Monoclinic NbMo4 from first principles

The starting structure is a calculated one from the Alexandria database (agm005544405).

Method
Structure relaxed by r2SCAN in the program VASP. Also run on that structure: RPA@r2SCAN (VASP). Relaxed separately: PBEsol (Quantum ESPRESSO) and the machine-learned potential MACE-MPA-0.

Computing times, on virtual CPUs of a shared Intel Xeon server
Method | k-points | One run
r2SCAN (VASP) | 8×8×13 | not given
r2SCAN (GPAW) | 8×8×13 | 5.1 min on 8 CPUs
PBEsol (Quantum ESPRESSO) | 8×8×13 | not given
TM (VASP) | 8×8×13 | not given
RPA@r2SCAN (VASP) | n/a | not given
MACE-MPA-0 | n/a | under 1 s on 1 CPU
One run is the wall time to compute the 5-atom cell from scratch, at fixed geometry with those k-points, plus any analysis of its bands, orbitals and charges, which differs between methods. The RPA's time for a cell covers about twenty starts of its program, on the primitive cell and several k-meshes, which count as one run.

The RPA's numerical error is about 5 meV per atom in a crystal with a clear gap and 15 in one without, or at times three times that, so it doesn't resolve smaller differences. The density of states is a broadened average over interpolated bands, and can be 20% or more from the value at the Fermi level itself.

Structure
The crystal is monoclinic (C2/m). Its primitive cell in POSCAR format:
NbMo4
1.0
6.5519 -2.2474 0.0046
6.5519 2.2474 0.0046
-0.3818 0 2.729
Nb Mo
1 4
Direct
0 0 0
0.2011 0.2011 0.7963
0.7989 0.7989 0.2037
0.3979 0.3979 0.5978
0.6021 0.6021 0.4022

Properties
Formation energy (eV/atom): r2SCAN gives −0.065, PBEsol gives −0.062, RPA@r2SCAN gives −0.057, MACE-MPA-0 gives −0.063
Volume per atom (Å³): r2SCAN gives 16.08, PBEsol gives 15.66, MACE-MPA-0 gives 16.15
Bulk modulus (GPa): MACE-MPA-0 gives 299
Density of states at E_F (states/eV per atom): r2SCAN gives 0.50, PBEsol gives 0.53

It has no band gap in r2SCAN, and the states at the Fermi level are mainly Mo d.

Stability
At 0 K, MACE-MPA-0 finds no imaginary vibration in a supercell of 80 atoms.